Relaxed structures: W3Mo

In W3Mo, every Mo atom was replaced by Ti, Nb or Ta. Each began in the structure of W3Mo, and the atoms and the lattice relaxed within its symmetry.

W3Ti (Ama2), held on the lattice of W3Mo, relaxed in r2SCAN:
{"group": "Ama2", "cell": {"a": 5.06, "b": 7.128, "c": 7.13}, "sites": [["Ti", "4b", 0.25, 0.376, 0.3751], ["W", "4a", 0, 0, 0.5014], ["W", "4b", 0.25, 0.1279, 0.1242], ["W", "4b", 0.25, 0.2523, 0.7494]]}

W3Ti (Ama2), held on the lattice of W3Mo, relaxed in PBEsol:
{"group": "Ama2", "cell": {"a": 5.036, "b": 7.095, "c": 7.097}, "sites": [["Ti", "4b", 0.25, 0.376, 0.3749], ["W", "4a", 0, 0, 0.5017], ["W", "4b", 0.25, 0.1278, 0.124], ["W", "4b", 0.25, 0.2524, 0.7494]]}
